Relaxed structures: Ti2BN

One point defect at a time was put into Ti2BN: N vacancy; B-on-N antisite. The perfect cell has 32 atoms. Its lattice was held, and the atoms relaxed.

Ti2BN (Cmcm), relaxed in r2SCAN+rVV10:
{"group": "Cmcm", "cell": {"a": 3.131, "b": 17.071, "c": 3.005}, "sites": [["B", "4c", 0, 0.4719, 0.25], ["N", "4c", 0, 0.1891, 0.25], ["Ti", "4c", 0, 0.072, 0.25], ["Ti", "4c", 0, 0.3079, 0.25]]}

A neutral N vacancy in Ti2BN (Cmcm), 32-atom cell, relaxed in r2SCAN:
31
Lattice="-6.272 0 0 3.136 0 -6.0193 1.568 -8.5541 3.0097" pbc="T T T"
B -1.568 -0.481 -5.267
B 1.568 -0.526 -5.267
N -0.006 -3.263 -3.759
N 3.142 -3.261 -3.757
Ti -3.131 -1.234 -3.755
Ti -0.005 -1.238 -3.759
Ti -0.052 -5.297 -3.726
Ti 3.188 -5.297 -3.725
Ti 1.572 -7.332 -2.282
N 1.567 -5.304 -2.265
Ti 1.567 -3.29 -2.272
B -4.699 -0.451 -2.258
B -1.573 -0.451 -2.257
Ti -1.572 -7.332 -2.232
N -1.567 -5.304 -2.249
Ti -1.567 -3.29 -2.243
B 0.004 -8.064 -0.754
B 3.131 -8.075 -0.755
Ti -3.188 -5.297 -0.789
Ti 0.052 -5.297 -0.788
N -3.142 -3.261 -0.758
N 0.006 -3.263 -0.756
Ti -3.141 -1.234 -0.76
Ti 0.005 -1.238 -0.755
Ti -1.568 -7.279 0.752
Ti 1.568 -7.311 0.752
N -4.704 -5.307 0.752
Ti -4.704 -3.284 0.752
Ti -1.568 -3.147 0.752
B -3.14 -8.064 2.259
B 0.005 -8.075 2.26

A neutral N vacancy in Ti2BN (Cmcm), 32-atom cell, relaxed in PBEsol:
31
Lattice="-6.2104 0 0 3.1052 0 -5.9797 1.5526 -8.5355 2.9899" pbc="T T T"
B -1.553 -0.473 -5.232
B 1.553 -0.522 -5.232
Ti -0.055 -5.277 -3.696
Ti 3.161 -5.276 -3.695
N -0.006 -3.253 -3.735
N 3.111 -3.251 -3.734
Ti -3.098 -1.235 -3.728
Ti -0.007 -1.238 -3.732
Ti 1.556 -7.314 -2.263
N 1.552 -5.297 -2.261
Ti 1.552 -3.29 -2.257
Ti -1.556 -7.314 -2.222
N -1.552 -5.297 -2.224
Ti -1.552 -3.29 -2.227
B -4.652 -0.443 -2.243
B -1.558 -0.443 -2.241
B 3.102 -8.064 -0.751
Ti -3.161 -5.276 -0.789
Ti 0.055 -5.277 -0.789
N -3.111 -3.251 -0.751
Ti -3.112 -1.235 -0.757
Ti 0.007 -1.238 -0.753
B 0.003 -8.052 -0.748
N 0.006 -3.253 -0.75
Ti -1.553 -7.263 0.747
Ti 1.553 -7.292 0.747
N -4.658 -5.302 0.747
Ti -4.658 -3.285 0.747
Ti -1.553 -3.149 0.747
B -3.108 -8.052 2.243
B 0.003 -8.064 2.246

A neutral N vacancy in Ti2BN (Cmcm), 32-atom cell, relaxed in r2SCAN+rVV10:
31
Lattice="-6.2616 0 0 3.1308 0 -6.0099 1.5654 -8.5355 3.0049" pbc="T T T"
B -1.565 -0.483 -5.259
B 1.565 -0.527 -5.259
N -0.006 -3.258 -3.753
N 3.136 -3.256 -3.751
Ti -0.005 -1.236 -3.753
Ti -0.05 -5.288 -3.721
Ti 3.181 -5.288 -3.72
Ti -3.126 -1.232 -3.749
Ti 1.569 -7.315 -2.278
N 1.565 -5.292 -2.261
Ti 1.564 -3.28 -2.267
B -4.69 -0.453 -2.254
B -1.571 -0.453 -2.253
Ti -1.569 -7.315 -2.229
N -1.565 -5.292 -2.247
Ti -1.564 -3.28 -2.24
B 3.126 -8.054 -0.754
B 0.004 -8.044 -0.752
Ti -3.181 -5.288 -0.787
Ti 0.05 -5.288 -0.786
N -3.136 -3.256 -0.756
N 0.006 -3.258 -0.754
Ti -3.136 -1.232 -0.759
Ti 0.005 -1.236 -0.754
Ti -1.565 -7.258 0.751
Ti 1.565 -7.294 0.751
N -4.696 -5.294 0.751
Ti -4.696 -3.274 0.751
Ti -1.565 -3.142 0.751
B 0.004 -8.054 2.256
B -3.135 -8.044 2.255

A neutral B-on-N antisite in Ti2BN (Cmcm), 32-atom cell, relaxed in r2SCAN:
32
Lattice="-6.272 0 0 3.136 0 -6.0193 1.568 -8.5541 3.0097" pbc="T T T"
B -1.568 -0.487 -5.267
B 1.568 -0.493 -5.267
Ti -0.008 -5.26 -3.76
Ti 3.144 -5.259 -3.76
N -0.009 -3.239 -3.757
N 3.145 -3.239 -3.758
Ti -3.132 -1.229 -3.759
Ti -0.004 -1.231 -3.767
Ti 1.569 -7.325 -2.273
N -1.568 -5.301 -2.265
Ti 1.569 -3.26 -2.271
B -4.722 -0.503 -2.258
B -1.55 -0.503 -2.257
Ti -1.569 -7.325 -2.242
N 1.568 -5.301 -2.249
Ti -1.569 -3.26 -2.243
B 0.012 -8.086 -0.757
B 3.124 -8.088 -0.756
Ti -3.144 -5.259 -0.754
Ti 0.008 -5.26 -0.754
N -3.145 -3.239 -0.757
N 0.009 -3.239 -0.758
Ti -3.14 -1.229 -0.755
Ti 0.004 -1.231 -0.748
Ti -1.568 -7.41 0.752
Ti 1.568 -7.324 0.752
N -4.704 -5.3 0.752
B -1.568 -5.321 0.752
Ti -4.704 -3.27 0.752
Ti -1.568 -3.22 0.752
B -3.148 -8.086 2.261
B 0.012 -8.088 2.261

A neutral B-on-N antisite in Ti2BN (Cmcm), 32-atom cell, relaxed in PBEsol:
32
Lattice="-6.2104 0 0 3.1052 0 -5.9797 1.5526 -8.5355 2.9899" pbc="T T T"
B -1.553 -0.477 -5.232
B 1.553 -0.488 -5.232
Ti -0.014 -5.246 -3.731
Ti 3.119 -5.245 -3.731
N -0.008 -3.233 -3.733
N 3.114 -3.232 -3.734
Ti -3.101 -1.232 -3.734
Ti -0.004 -1.234 -3.742
Ti 1.554 -7.304 -2.259
Ti 1.553 -3.262 -2.256
Ti -1.554 -7.304 -2.226
N -1.553 -5.289 -2.246
N 1.553 -5.289 -2.238
Ti -1.553 -3.262 -2.228
B -4.676 -0.492 -2.243
B -1.535 -0.492 -2.242
B 0.012 -8.074 -0.751
B 3.093 -8.078 -0.751
Ti -3.119 -5.245 -0.754
Ti 0.014 -5.246 -0.754
N -3.114 -3.232 -0.751
N 0.008 -3.233 -0.752
Ti -3.11 -1.232 -0.751
Ti 0.004 -1.234 -0.743
Ti -1.553 -7.387 0.747
Ti 1.553 -7.301 0.747
N -4.658 -5.288 0.747
B -1.553 -5.306 0.747
Ti -4.658 -3.271 0.747
Ti -1.553 -3.209 0.747
B -3.117 -8.074 2.246
B 0.012 -8.078 2.246

A neutral B-on-N antisite in Ti2BN (Cmcm), 32-atom cell, relaxed in r2SCAN+rVV10:
32
Lattice="-6.2616 0 0 3.1308 0 -6.0099 1.5654 -8.5355 3.0049" pbc="T T T"
B -1.565 -0.489 -5.259
B 1.565 -0.495 -5.259
Ti -0.008 -5.252 -3.754
Ti 3.139 -5.251 -3.754
N -0.009 -3.233 -3.751
N 3.14 -3.233 -3.752
Ti -3.127 -1.226 -3.753
Ti -0.004 -1.229 -3.761
Ti 1.566 -7.309 -2.269
N -1.566 -5.289 -2.262
Ti 1.566 -3.25 -2.267
B -4.714 -0.505 -2.254
B -1.548 -0.505 -2.253
Ti -1.566 -7.309 -2.238
N 1.566 -5.289 -2.245
Ti -1.566 -3.25 -2.24
B 0.012 -8.065 -0.755
B 3.119 -8.067 -0.755
Ti -3.139 -5.251 -0.754
Ti 0.008 -5.252 -0.753
N -3.14 -3.233 -0.755
N 0.009 -3.233 -0.756
Ti -3.135 -1.226 -0.754
Ti 0.004 -1.229 -0.746
Ti -1.565 -7.394 0.751
Ti 1.565 -7.308 0.751
N -4.696 -5.287 0.751
B -1.565 -5.309 0.751
Ti -4.696 -3.26 0.751
Ti -1.565 -3.21 0.751
B -3.143 -8.065 2.258
B 0.012 -8.067 2.258
